Relaxed structures: Li2O

In Li2O, one Li atom in 32 was replaced by Fe, Ni or Pd. All runs used one cell of 48 atoms, in which the atoms and the lattice relaxed.

Li2O (Fm-3m), relaxed in r2SCAN+rVV10:
{"group": "Fm-3m", "cell": {"a": 4.563}, "sites": [["Li", "8c", 0.25, 0.25, 0.25], ["O", "4a", 0, 0, 0]]}

Fe substituting for Li in Li2O (Fm-3m), 1 in 32, spin-polarized, relaxed in r2SCAN:
{"group": "I-43m", "cell": {"a": 9.202}, "sites": [["Fe", "2a", 0, 0, 0], ["Li", "6b", 0, 0, 0.5], ["Li", "8c", 0.2471, 0.2471, 0.2471], ["Li", "12d", 0, 0.25, 0.5], ["Li", "12e", 0, 0, 0.2557], ["Li", "24g", 0.0018, 0.2508, 0.7492], ["O", "8c", 0.1318, 0.1318, 0.8682], ["O", "24g", 0.1242, 0.1242, 0.3753]]}

Fe substituting for Li in Li2O (Fm-3m), 1 in 32, spin-polarized, relaxed in PBEsol:
{"group": "I-43m", "cell": {"a": 9.207}, "sites": [["Fe", "2a", 0, 0, 0], ["Li", "6b", 0, 0, 0.5], ["Li", "8c", 0.248, 0.248, 0.248], ["Li", "12d", 0, 0.25, 0.5], ["Li", "12e", 0, 0, 0.2552], ["Li", "24g", 0.0007, 0.2505, 0.7495], ["O", "8c", 0.1304, 0.1304, 0.8696], ["O", "24g", 0.1245, 0.3755, 0.6245]]}

Fe substituting for Li in Li2O (Fm-3m), 1 in 32, spin-polarized, relaxed in r2SCAN+rVV10:
{"group": "I-43m", "cell": {"a": 9.18}, "sites": [["Fe", "2a", 0, 0, 0], ["Li", "6b", 0, 0, 0.5], ["Li", "8c", 0.2472, 0.2472, 0.2472], ["Li", "12d", 0, 0.25, 0.5], ["Li", "12e", 0, 0, 0.2556], ["Li", "24g", 0.0017, 0.2508, 0.7492], ["O", "8c", 0.1318, 0.1318, 0.8682], ["O", "24g", 0.1242, 0.1242, 0.3753]]}

Ni substituting for Li in Li2O (Fm-3m), 1 in 32, spin-polarized, relaxed in r2SCAN:
{"group": "I-43m", "cell": {"a": 9.185}, "sites": [["Li", "6b", 0, 0, 0.5], ["Li", "8c", 0.2475, 0.2475, 0.2475], ["Li", "12d", 0, 0.25, 0.5], ["Li", "12e", 0, 0, 0.2534], ["Li", "24g", 0.001, 0.2505, 0.7495], ["Ni", "2a", 0, 0, 0], ["O", "8c", 0.1305, 0.1305, 0.8695], ["O", "24g", 0.1244, 0.1244, 0.3753]]}

Ni substituting for Li in Li2O (Fm-3m), 1 in 32, spin-polarized, relaxed in PBEsol:
{"group": "I-43m", "cell": {"a": 9.195}, "sites": [["Li", "6b", 0, 0, 0.5], ["Li", "8c", 0.2478, 0.2478, 0.2478], ["Li", "12d", 0, 0.25, 0.5], ["Li", "12e", 0, 0, 0.2531], ["Li", "24g", 0.0006, 0.2504, 0.7496], ["Ni", "2a", 0, 0, 0], ["O", "8c", 0.1299, 0.1299, 0.8701], ["O", "24g", 0.1246, 0.1246, 0.3753]]}

Ni substituting for Li in Li2O (Fm-3m), 1 in 32, spin-polarized, relaxed in r2SCAN+rVV10:
{"group": "I-43m", "cell": {"a": 9.163}, "sites": [["Li", "6b", 0, 0, 0.5], ["Li", "8c", 0.2474, 0.2474, 0.2474], ["Li", "12d", 0, 0.25, 0.5], ["Li", "12e", 0, 0, 0.2534], ["Li", "24g", 0.001, 0.2505, 0.7495], ["Ni", "2a", 0, 0, 0], ["O", "8c", 0.1305, 0.1305, 0.8695], ["O", "24g", 0.1244, 0.1244, 0.3753]]}

Pd substituting for Li in Li2O (Fm-3m), 1 in 32, spin-polarized, relaxed in r2SCAN:
{"group": "I-43m", "cell": {"a": 9.258}, "sites": [["Li", "6b", 0, 0, 0.5], ["Li", "8c", 0.2424, 0.2424, 0.2424], ["Li", "12d", 0, 0.25, 0.5], ["Li", "12e", 0, 0, 0.2585], ["Li", "24g", 0.0053, 0.252, 0.748], ["O", "8c", 0.139, 0.139, 0.861], ["O", "24g", 0.123, 0.123, 0.3751], ["Pd", "2a", 0, 0, 0]]}

Pd substituting for Li in Li2O (Fm-3m), 1 in 32, spin-polarized, relaxed in PBEsol:
{"group": "I-43m", "cell": {"a": 9.264}, "sites": [["Li", "6b", 0, 0, 0.5], ["Li", "8c", 0.2428, 0.2428, 0.2428], ["Li", "12d", 0, 0.25, 0.5], ["Li", "12e", 0, 0, 0.2583], ["Li", "24g", 0.0047, 0.2517, 0.7483], ["O", "8c", 0.1383, 0.1383, 0.8617], ["O", "24g", 0.1232, 0.1232, 0.3753], ["Pd", "2a", 0, 0, 0]]}

Pd substituting for Li in Li2O (Fm-3m), 1 in 32, spin-polarized, relaxed in r2SCAN+rVV10:
{"group": "I-43m", "cell": {"a": 9.235}, "sites": [["Li", "6b", 0, 0, 0.5], ["Li", "8c", 0.2424, 0.2424, 0.2424], ["Li", "12d", 0, 0.25, 0.5], ["Li", "12e", 0, 0, 0.2585], ["Li", "24g", 0.0052, 0.252, 0.748], ["O", "8c", 0.139, 0.139, 0.861], ["O", "24g", 0.123, 0.123, 0.3751], ["Pd", "2a", 0, 0, 0]]}
